Relaxed structures: BaSnO2

In BaSnO2, every Ba atom was replaced by Ca, Sr or Pb. Each began in the structure of BaSnO2, and the atoms and the lattice relaxed within its symmetry.

BaSnO2 (R3m), unstable to distortion according to a learned potential, relaxed in PBE (GPAW):
{"group": "R3m", "cell": {"a": 4.206, "c": 16.965}, "sites": [["Ba", "3a", 0, 0, 0.0055], ["O", "3a", 0, 0, 0.3904], ["O", "3a", 0, 0, 0.844], ["Sn", "3a", 0, 0, 0.5101]]}

PbSnO2 (R3m), relaxed in PBE (GPAW):
{"group": "R3m", "cell": {"a": 3.798, "c": 18.26}, "sites": [["O", "3a", 0, 0, 0.1685], ["O", "3a", 0, 0, 0.6024], ["Pb", "3a", 0, 0, 0.9934], ["Sn", "3a", 0, 0, 0.4857]]}

CaSnO2 (R3m), held on the lattice of BaSnO2, relaxed in PBE (GPAW):
{"group": "R3m", "cell": {"a": 4.206, "c": 16.967}, "sites": [["Ca", "3a", 0, 0, 0.9998], ["O", "3a", 0, 0, 0.1408], ["O", "3a", 0, 0, 0.6173], ["Sn", "3a", 0, 0, 0.4922]]}
